Relaxed structures: BiVO4

In BiVO4, one Bi atom in 4 was replaced by Mg or Pb. All runs used one cell of 24 atoms, in which the atoms and the lattice relaxed.

Mg substituting for Bi in BiVO4 (I41/a), 1 in 4, relaxed in PBEsol (VASP):
24
Lattice="-2.5153 -2.5174 -5.632 2.5153 2.5174 -5.632 5.0439 -5.0481 0" pbc="T T T"
O 3.812 -4.366 -9.367
O 1.232 -0.682 -9.367
V 2.545 -5.05 -8.441
V 2.499 0.002 -8.441
O 3.215 -6.328 -7.496
O 1.775 -3.773 -7.548
O 3.269 -1.275 -7.548
O 1.829 1.28 -7.496
O 4.285 -3.806 -6.561
O 0.759 -1.242 -6.561
Bi 2.522 -2.524 -5.637
V 0 0 -5.612
O 3.769 -5.831 -4.761
O 1.275 0.783 -4.761
O 1.265 -4.301 -4.707
O 3.779 -0.747 -4.707
O 3.788 -3.284 -3.74
O 1.256 -1.764 -3.74
Bi 2.582 -5.09 -2.819
Bi 2.462 0.042 -2.819
O 3.289 -3.812 -0.872
O 1.755 -1.237 -0.872
V 2.522 -2.524 -0.021
Mg 0 0 -0.014

Pb substituting for Bi in BiVO4 (I41/a), 1 in 4, relaxed in PBEsol (VASP):
24
Lattice="-2.5545 -2.5562 -5.784 2.5545 2.5562 -5.784 5.1095 -5.113 0" pbc="T T T"
V 2.555 -2.557 -11.567
O 3.813 -4.366 -9.592
O 1.297 -0.747 -9.592
V 2.551 -5.106 -8.676
V 2.559 -0.007 -8.676
O 3.294 -6.374 -7.771
O 1.838 -3.825 -7.756
O 3.271 -1.288 -7.756
O 1.816 1.261 -7.771
O 4.389 -3.83 -6.698
O 0.721 -1.283 -6.698
Bi 2.555 -2.557 -5.782
V 0 0 -5.785
O 1.285 -4.392 -4.87
O 3.825 -0.721 -4.87
O 3.852 -5.817 -4.837
O 1.257 0.704 -4.837
O 3.821 -3.267 -3.802
O 1.288 -1.846 -3.802
Bi 2.556 -5.116 -2.893
Bi 2.553 0.003 -2.893
O 3.258 -3.816 -0.945
O 1.851 -1.297 -0.945
Pb 0 0 -0.002
